LaY3Zn3Ga (R-3m)

LaY3Zn3Ga was derived from La4Zn3Ga (R-3m) by replacing 75% of the La by Y in an ordered pattern, then rearranging the Y and La atoms into a pattern of space group R-3m.

We optimised the atoms and lattice with plane-wave r2SCAN in our DFT code, keeping the symmetry. We then ran the hybrid HSE06 (our DFT code) on the result. For comparison we relaxed it with PBEsol (our DFT code) and the machine-learned potential SevenNet-0.

Computing times, on virtual CPUs of a shared AMD EPYC server
Method | k-points | One run
r2SCAN (our DFT code) | 7×7×7 | 97 s on 2 CPUs
r2SCAN (VASP) | 7×7×7 | not given
PBEsol (our DFT code) | 7×7×7 | 2 min on 1 CPU
r2SCAN+rVV10+SOC (our DFT code) | 7×7×7 | 2.1 min on 6 CPUs
HSE06 (our DFT code) | 7×7×7 | 1.7 min on 16 CPUs
SevenNet-0 | n/a | under 1 s on 1 CPU
One run is the wall time to compute the 16-atom cell from scratch, at fixed geometry with those k-points, plus any analysis of its bands, orbitals and charges, which differs between methods.

HSE06 tends to make a metal's bands too wide and its moments too large, so a GGA is often nearer to measurement. The density of states is a broadened average over interpolated bands, and can be 20% or more from the value at the Fermi level itself. The k-mesh alone can make changes of about 3% in the density of states, so its trend here is hardly resolved.

Trigonal, R-3m (No. 166, hexagonal axes), with a = 5.123 Å, c = 50.182 Å
Zn 3b (0, 0, 1/2), 3a (0, 0, 0), 6c (0, 0, 0.1265), 6c (0, 0, 0.3720)
Ga 6c (0, 0, 0.2509)
Y 6c (0, 0, 0.0613), 6c (0, 0, 0.3117), 6c (0, 0, 0.1865)
La 6c (0, 0, 0.4366)

Property | Method and value
Formation energy (eV/atom) | r2SCAN gives −0.450, PBEsol gives −0.402, SevenNet-0 gives −0.428
Volume per atom (Å³) | r2SCAN gives 23.76, PBEsol gives 22.79, SevenNet-0 gives 23.95
Bulk modulus (GPa) | PBEsol gives 63, SevenNet-0 gives 58
Density of states within 0.4 eV of E_F (states/eV per atom) | r2SCAN gives 0.76, HSE06 gives 0.65, PBEsol gives 0.85
Shear modulus (GPa) | PBEsol gives 32, SevenNet-0 gives 18
Debye temperature from elasticity (K) | PBEsol gives 267, SevenNet-0 gives 204

It has no band gap in r2SCAN. It has none in HSE06 either.

At 0 K, PBEsol finds no imaginary vibration at the zone centre.